HfIr3Co3As4 (Amm2)

This crystal was modelled from HfIr3Rh3As4 (Pm; itself made from ScRh6P4 by substitution) by replacing Rh by Co.

How was it computed?
PBE: plane-wave DFT (VASP), gave the structure
SevenNet-l3i5: machine-learned potential, relaxed for itself

Computing times, on virtual CPUs of a shared server
Method | k-points | One run
PBE (VASP) | 5×9×5 | 4.8 min on 2 CPUs
r2SCAN (VASP) | 5×9×5 | 7.4 min on 4 CPUs
SevenNet-l3i5 | n/a | 1 s on 1 CPU
One run is the wall time to compute the 11-atom cell from scratch, at fixed geometry with those k-points, plus any analysis of its bands, orbitals and charges, which differs between methods.

The density of states is a broadened average over interpolated bands, and can be 20% or more from the value at the Fermi level itself. The properties listed below are for a state with no moment on Co.

Where are the atoms?
data_HfIr3Co3As4
_symmetry_space_group_name_H-M 'Amm2'
_symmetry_Int_Tables_number 38
_cell_length_a 3.697
_cell_length_b 7.102
_cell_length_c 12.187
_cell_angle_alpha 90
_cell_angle_beta 90
_cell_angle_gamma 90
loop_
_atom_site_label
_atom_site_fract_x
_atom_site_fract_y
_atom_site_fract_z
As1 0 0 0.6815
As2 0.5 0 0.1987
As3 0.5 0.2257 0.3978
Co1 0 0.1968 0.2631
Co2 0.5 0 0.8053
Hf1 0 0 0.0051
Ir1 0 0 0.4626
Ir2 0.5 0.2839 0.0957

What does the calculation predict?
Method | Formation energy (eV/atom) | Volume per atom (Å³) | Bulk modulus (GPa) | Density of states within 0.4 eV of E_F (states/eV per atom)
PBE | −0.262 | 14.54 | n/a | 0.63
SevenNet-l3i5 | −0.362 | 14.53 | 210 | n/a

It has no band gap in PBE, and the states at the Fermi level are mainly Co d and Ir d.

What is known of its stability?
At 0 K, SevenNet-l3i5 finds it unstable, with imaginary vibration in a supercell of 22 atoms (down to 26i cm⁻¹).